Crystal record: PtPdCo6Si4 (Pm)

This crystal was modelled from PtPdNi6Si4 (Pm; itself made from Ni2Si by substitution) by replacing Ni by Co.

r2SCAN: meta-GGA DFT (our DFT code), gave the structure
HSE06: hybrid DFT (our DFT code), at the r2SCAN geometry
PBEsol: plane-wave DFT (our DFT code), relaxed for itself
PET-OMat-S: machine-learned potential, relaxed for itself

Computing times, on virtual CPUs of a shared AMD EPYC server
Method | k-points | One run
r2SCAN (our DFT code) | 6×8×4 | 2.9 min on 2 CPUs
r2SCAN (VASP) | 6×8×4 | not given
PBEsol (our DFT code) | 6×8×4 | 1.7 min on 2 CPUs
r2SCAN+rVV10 (our DFT code) | 6×8×4 | 2.4 min on 2 CPUs
HSE06 (our DFT code) | 6×8×4 | 7.9 min on 12 CPUs
PET-OMat-S | n/a | under 1 s on 1 CPU
One run is the wall time to compute the 12-atom cell from scratch, at fixed geometry with those k-points, plus any analysis of its bands, orbitals and charges, which differs between methods.

r2SCAN tends to overstate a metal's moments. HSE06 tends to make a metal's bands too wide and its moments too large, so a GGA is often nearer to measurement. The density of states is a broadened average over interpolated bands, and can be 20% or more from the value at the Fermi level itself. Bulk PtPdCo6Si4 was computed with parallel spins. At its relaxed geometry under PBEsol, the lower of two antiparallel starts ends within 15 meV per magnetic atom, so the true order is left open. That test may not hold for r2SCAN, which finds much larger moments.

Property | r2SCAN | HSE06 | PBEsol | PET-OMat-S
Formation energy (eV/atom) | −0.369 | n/a | −0.521 | −0.453
Spin moment per atom (μB) | 0.39 | 0.62 | 0.20 | n/a
Volume per atom (Å³) | 11.54 | n/a | 11.30 | 11.73
Density of states within 0.4 eV of E_F (states/eV per atom) | 0.48 | 0.23 | 0.82 | n/a

It has no band gap in r2SCAN, and the states at the Fermi level are mainly Co d. It has none in HSE06 either.

The crystal is monoclinic (Pm). Its primitive cell in POSCAR format:
PtPdCo6Si4
1.0
5.1397 0 0.0168
0 3.7501 0
0.0255 0 7.1819
Si Co Pd Pt
4 6 1 1
Direct
0.2602 0.5 0.3435
0.7288 0 0.1239
0.2324 0 0.887
0.8042 0.5 0.6502
0.155 0 0.1892
0.8289 0.5 0.3087
0.4674 0.5 0.0478
0.9609 0.5 0.97
0.6796 0 0.8137
0.0249 0 0.5321
0.5358 0 0.444
0.3219 0.5 0.69